Relaxed structures: BaSrHf2O6

Biaxial strain was applied to BaSrHf2O6 in the (110) plane. Positive strain is tensile. The atoms and the rest of the lattice relaxed, so that the only stress is the imposed one.

BaSrHf2O6 (P4/mmm), -3% biaxial strain in the (110) plane, relaxed in PBEsol (VASP):
{"group": "Cmmm", "cell": {"a": 5.659, "b": 5.955, "c": 8.002}, "sites": [["Ba", "2a", 0, 0, 0], ["Hf", "4l", 0, 0.5, 0.2528], ["O", "2b", 0, 0.5, 0], ["O", "2c", 0, 0.5, 0.5], ["O", "8m", 0.25, 0.25, 0.2569], ["Sr", "2d", 0, 0, 0.5]]}

BaSrHf2O6 (P4/mmm), -1.5% biaxial strain in the (110) plane, relaxed in PBEsol (VASP):
{"group": "Cmmm", "cell": {"a": 5.746, "b": 5.894, "c": 8.125}, "sites": [["Ba", "2a", 0, 0, 0], ["Hf", "4l", 0, 0.5, 0.253], ["O", "2b", 0, 0.5, 0], ["O", "2c", 0, 0.5, 0.5], ["O", "8m", 0.25, 0.25, 0.2567], ["Sr", "2d", 0, 0, 0.5]]}

BaSrHf2O6 (P4/mmm), +1.5% biaxial strain in the (110) plane, relaxed in PBEsol (VASP):
{"group": "Cmmm", "cell": {"a": 5.776, "b": 5.921, "c": 8.373}, "sites": [["Ba", "2b", 0, 0.5, 0], ["Hf", "4k", 0, 0, 0.2536], ["O", "2a", 0, 0, 0], ["O", "2d", 0, 0, 0.5], ["O", "8m", 0.25, 0.25, 0.2566], ["Sr", "2c", 0, 0.5, 0.5]]}

BaSrHf2O6 (P4/mmm), +3% biaxial strain in the (110) plane, relaxed in PBEsol (VASP):
{"group": "Cmmm", "cell": {"a": 5.719, "b": 6.009, "c": 8.497}, "sites": [["Ba", "2b", 0, 0.5, 0], ["Hf", "4k", 0, 0, 0.254], ["O", "2a", 0, 0, 0], ["O", "2d", 0, 0, 0.5], ["O", "8m", 0.25, 0.25, 0.2566], ["Sr", "2c", 0, 0.5, 0.5]]}

BaSrHf2O6 (P4/mmm), +3% biaxial strain in the (110) plane, other dimensions held, relaxed in PBEsol (VASP):
{"group": "Cmmm", "cell": {"a": 5.834, "b": 6.009, "c": 8.497}, "sites": [["Ba", "2b", 0, 0.5, 0], ["Hf", "4k", 0, 0, 0.2539], ["O", "2a", 0, 0, 0], ["O", "2d", 0, 0, 0.5], ["O", "8m", 0.25, 0.25, 0.2565], ["Sr", "2c", 0, 0.5, 0.5]]}
